Relaxed structures: SnSiGe2

Biaxial strain was applied to SnSiGe2 in the (0001) plane. Positive strain is tensile. The atoms and the rest of the lattice relaxed, so that the only stress is the imposed one.

SnSiGe2 (P31m), -3% biaxial strain in the (0001) plane, relaxed in PBEsol (VASP):
{"group": "P31m", "cell": {"a": 6.903, "c": 6.878}, "sites": [["Ge", "1a", 0, 0, 0.9104], ["Ge", "2b", "1/3", "2/3", 0.5698], ["Ge", "3c", 0, 0.6715, 0.4496], ["Si", "1a", 0, 0, 0.5633], ["Si", "2b", "1/3", "2/3", 0.919], ["Sn", "3c", 0, 0.6643, 0.0666]]}

SnSiGe2 (P31m), -1.5% biaxial strain in the (0001) plane, relaxed in PBEsol (VASP):
{"group": "P31m", "cell": {"a": 7.009, "c": 6.832}, "sites": [["Ge", "1a", 0, 0, 0.0871], ["Ge", "2b", "1/3", "2/3", 0.4314], ["Ge", "3c", 0, 0.3284, 0.5492], ["Si", "1a", 0, 0, 0.4378], ["Si", "2b", "1/3", "2/3", 0.0788], ["Sn", "3c", 0, 0.3359, 0.9357]]}

SnSiGe2 (P31m), +1.5% biaxial strain in the (0001) plane, relaxed in PBEsol (VASP):
{"group": "P31m", "cell": {"a": 7.223, "c": 6.753}, "sites": [["Ge", "1a", 0, 0, 0.917], ["Ge", "2b", "1/3", "2/3", 0.5665], ["Ge", "3c", 0, 0.672, 0.4531], ["Si", "1a", 0, 0, 0.5599], ["Si", "2b", "1/3", "2/3", 0.9251], ["Sn", "3c", 0, 0.6639, 0.0601]]}

SnSiGe2 (P31m), +3% biaxial strain in the (0001) plane, relaxed in PBEsol (VASP):
{"group": "P31m", "cell": {"a": 7.33, "c": 6.722}, "sites": [["Ge", "1a", 0, 0, 0.0813], ["Ge", "2b", "1/3", "2/3", 0.4341], ["Ge", "3c", 0, 0.3278, 0.5461], ["Si", "1a", 0, 0, 0.4409], ["Si", "2b", "1/3", "2/3", 0.0729], ["Sn", "3c", 0, 0.3362, 0.9419]]}

SnSiGe2 (P31m), +3% biaxial strain in the (0001) plane, other dimensions held, relaxed in PBEsol (VASP):
{"group": "P31m", "cell": {"a": 7.33, "c": 6.788}, "sites": [["Ge", "1a", 0, 0, 0.0821], ["Ge", "2b", "1/3", "2/3", 0.4332], ["Ge", "3c", 0, 0.3278, 0.5467], ["Si", "1a", 0, 0, 0.4401], ["Si", "2b", "1/3", "2/3", 0.0737], ["Sn", "3c", 0, 0.3361, 0.9412]]}
